Relaxed structures: Bi2WO6

In Bi2WO6, one O atom in 24 (2-fold site) was replaced by N or F. All runs used one cell of 36 atoms, in which the atoms and the lattice relaxed.

Bi2WO6 (P42/mnm), relaxed in r2SCAN:
{"group": "P4_2/mnm", "cell": {"a": 5.035, "c": 10.35}, "sites": [["Bi", "4e", 0, 0, 0.3363], ["O", "4f", 0.2251, 0.7749, 0.5], ["O", "8j", 0.1811, 0.8189, 0.1371], ["W", "2a", 0, 0, 0]]}

Bi2WO6 (P42/mnm), relaxed in PBEsol:
{"group": "P4_2/mnm", "cell": {"a": 5.044, "c": 10.264}, "sites": [["Bi", "4e", 0, 0, 0.3353], ["O", "4f", 0.2268, 0.7732, 0.5], ["O", "8j", 0.181, 0.819, 0.1388], ["W", "2a", 0, 0, 0]]}

Bi2WO6 (P42/mnm), relaxed in r2SCAN+D3(BJ):
{"group": "P4_2/mnm", "cell": {"a": 5.02, "c": 10.33}, "sites": [["Bi", "4e", 0, 0, 0.336], ["O", "4f", 0.2249, 0.7751, 0.5], ["O", "8j", 0.1813, 0.8187, 0.1374], ["W", "2a", 0, 0, 0]]}

Bi2WO6 (P42/mnm), relaxed in HSE06:
{"group": "P4_2/mnm", "cell": {"a": 5.031, "c": 10.311}, "sites": [["Bi", "4e", 0, 0, 0.3368], ["O", "4f", 0.2252, 0.7748, 0.5], ["O", "8j", 0.1807, 0.8193, 0.1366], ["W", "2a", 0, 0, 0]]}

N substituting for O (2-fold site) in Bi2WO6 (P42/mnm), 1 in 24, relaxed in PBEsol:
36
Lattice="-5.0241 5.0241 0 5.0532 5.0532 -0.017 0.0027 -5.0213 -10.2358" pbc="T T T"
W 0.046 0.046 -10.213
O -3.598 1.426 -10.112
O 1.351 1.351 -10.015
O 4.105 0.899 -8.863
O 0.899 4.105 -8.863
O 0.794 -1.027 -8.786
O -1.027 0.794 -8.786
Bi 2.656 2.656 -8.598
Bi -2.511 2.513 -8.534
Bi 0.042 0.042 -6.798
Bi 0.034 5.059 -6.84
N -3.408 1.616 -6.667
O 1.665 1.665 -6.61
O -1.557 -1.557 -6.473
O -1.539 3.485 -6.377
W -2.593 2.431 -5.226
O 1.127 -1.103 -5.102
O -1.103 1.127 -5.102
W 2.539 2.539 -5.14
O 1.144 3.922 -5.145
O -1.102 6.168 -5.145
O -3.428 1.596 -3.754
O 1.582 1.582 -3.78
O 3.409 3.409 -3.667
O -1.588 3.436 -3.504
Bi -0.012 -0.012 -3.447
Bi -0.041 4.983 -3.426
Bi 2.418 2.418 -1.685
Bi -2.481 2.543 -1.742
O -0.763 1.053 -1.457
O -3.971 4.261 -1.457
O 0.963 4.168 -1.405
O -0.856 5.987 -1.405
O 3.722 3.722 -0.243
O -1.388 3.636 -0.119
W 5.028 5.028 -0.054

N substituting for O (2-fold site) in Bi2WO6 (P42/mnm), 1 in 24, relaxed in r2SCAN+D3(BJ):
36
Lattice="-4.9359 4.9359 0 5.0303 5.0303 0.0582 -0.1071 -5.043 -10.4006" pbc="T T T"
W -0.028 -0.028 -10.29
O -3.627 1.308 -10.267
O 1.153 1.153 -9.684
O 3.924 0.87 -9.165
O 0.87 3.924 -9.165
Bi -2.141 -2.141 -8.767
O 0.396 -1.372 -8.813
O -1.372 0.396 -8.813
Bi -2.604 2.332 -8.656
Bi 0.048 0.048 -6.912
Bi -0.007 4.929 -6.844
N -3.406 1.53 -6.746
O 1.754 1.754 -6.63
O -1.475 -1.475 -6.413
O -1.538 3.398 -6.389
W -2.615 2.321 -5.293
O 1.068 -1.094 -5.157
O -1.094 1.068 -5.157
W 2.52 2.52 -5.172
O 1.082 3.918 -5.143
O -1.018 6.018 -5.143
O 1.565 1.565 -3.838
O 1.575 6.511 -3.798
O 3.395 3.395 -3.589
Bi -0.036 -0.036 -3.498
O -1.633 3.303 -3.507
Bi -0.077 4.859 -3.44
Bi -2.53 2.405 -1.79
O -0.662 1.102 -1.661
Bi 2.379 2.379 -1.67
O -3.834 4.274 -1.661
O 1.092 4.191 -1.198
O -0.745 6.028 -1.198
O 3.734 3.734 -0.378
O -1.39 3.546 -0.308
W 5.003 5.003 -0.037

F substituting for O (2-fold site) in Bi2WO6 (P42/mnm), 1 in 24, relaxed in r2SCAN:
36
Lattice="-4.9849 4.9849 0 5.0428 5.0428 0.0248 -0.0527 -5.0376 -10.496" pbc="T T T"
O -1.469 -1.47 -10.27
O -1.472 3.513 -10.319
O 0.948 -0.843 -9.059
O -0.843 0.948 -9.059
O 4.113 0.916 -9.015
O 0.916 4.113 -9.015
Bi -2.57 2.415 -8.836
Bi 2.485 2.485 -8.656
Bi -0.049 -0.049 -7.027
Bi -0.125 4.86 -7.019
O -1.675 3.31 -6.859
O -1.657 -1.657 -6.842
F -3.487 1.498 -6.525
O 1.552 1.552 -6.531
O 1.135 -1.121 -5.241
O -1.121 1.135 -5.241
W 2.486 2.486 -5.203
O 1.156 3.933 -5.231
O -1.052 6.141 -5.231
W -2.397 2.588 -5.128
O -1.438 3.547 -3.962
O 3.496 3.496 -3.897
O -3.295 1.69 -3.758
O 1.661 1.661 -3.74
Bi -0.014 -0.014 -3.572
Bi 0.17 5.155 -3.585
Bi 2.624 2.624 -1.704
Bi -2.31 2.675 -1.559
O -1.08 0.762 -1.37
O -4.223 3.904 -1.37
O 0.792 3.945 -1.365
O -1.04 5.777 -1.365
O 1.331 1.331 -0.197
O 1.406 6.391 -0.239
W 0.016 0.016 -0.012
W 0.106 5.091 -0.022

F substituting for O (2-fold site) in Bi2WO6 (P42/mnm), 1 in 24, relaxed in PBEsol:
36
Lattice="-5.0214 5.0214 0 5.0432 5.0432 0.0522 -0.0634 -5.0848 -10.3801" pbc="T T T"
W 4.971 -0.051 -10.326
O -1.428 -1.428 -10.247
O -1.47 3.551 -10.221
O 0.921 -0.894 -8.929
O -0.894 0.921 -8.929
O 4.09 0.887 -8.9
O 0.887 4.09 -8.9
Bi -2.602 2.42 -8.746
Bi 2.457 2.457 -8.569
Bi -0.05 -0.05 -6.91
Bi -0.15 4.872 -6.868
O -1.698 3.324 -6.724
O 3.379 3.379 -6.655
F -3.519 1.503 -6.475
O 1.545 1.545 -6.521
O 1.137 -1.184 -5.18
O -1.184 1.137 -5.18
W 2.484 2.484 -5.153
O 1.109 3.88 -5.165
O -1.142 6.131 -5.165
W -2.433 2.588 -5.057
O 3.446 3.446 -3.792
O -1.508 3.513 -3.821
O 1.615 1.615 -3.672
O -3.352 1.669 -3.663
Bi -0.021 -0.021 -3.456
Bi 0.113 5.134 -3.447
Bi 2.561 2.561 -1.726
Bi -2.447 2.574 -1.593
O -1.021 0.799 -1.431
O -4.222 4.001 -1.431
O 0.875 4.072 -1.407
O -0.949 5.896 -1.407
O 1.343 1.343 -0.136
O 1.408 6.429 -0.084
W 0.034 5.055 0.012

F substituting for O (2-fold site) in Bi2WO6 (P42/mnm), 1 in 24, relaxed in r2SCAN+D3(BJ):
36
Lattice="-4.9638 4.9638 0 5.0136 5.0136 0.0073 -0.0304 -4.9942 -10.4444" pbc="T T T"
O -1.433 3.531 -10.252
O -1.435 -1.435 -10.193
O 0.993 -0.802 -9.03
O -0.802 0.993 -9.03
O 4.136 0.963 -8.996
O 0.963 4.136 -8.996
Bi -2.565 2.399 -8.807
Bi 2.46 2.46 -8.644
Bi -0.038 -0.038 -6.978
Bi -0.117 4.847 -6.973
O -1.666 3.298 -6.831
O 3.355 3.355 -6.802
F -3.47 1.493 -6.489
O 1.531 1.531 -6.505
O 1.133 -1.112 -5.223
O -1.112 1.133 -5.223
W 2.483 2.483 -5.196
O 1.143 3.916 -5.221
O -1.048 6.107 -5.221
W -2.377 2.587 -5.106
O -1.417 3.546 -3.94
O 3.486 3.486 -3.903
O -3.26 1.704 -3.711
O 1.662 1.662 -3.705
Bi 0.002 0.002 -3.52
Bi 0.177 5.141 -3.541
Bi 2.606 2.606 -1.72
Bi -2.276 2.688 -1.568
O -1.08 0.755 -1.387
O -4.209 3.884 -1.387
O 0.764 3.905 -1.39
O -1.058 5.727 -1.39
O 1.395 6.358 -0.287
O 1.331 1.331 -0.227
W 0.005 0.005 -0.006
W 0.097 5.061 -0.027
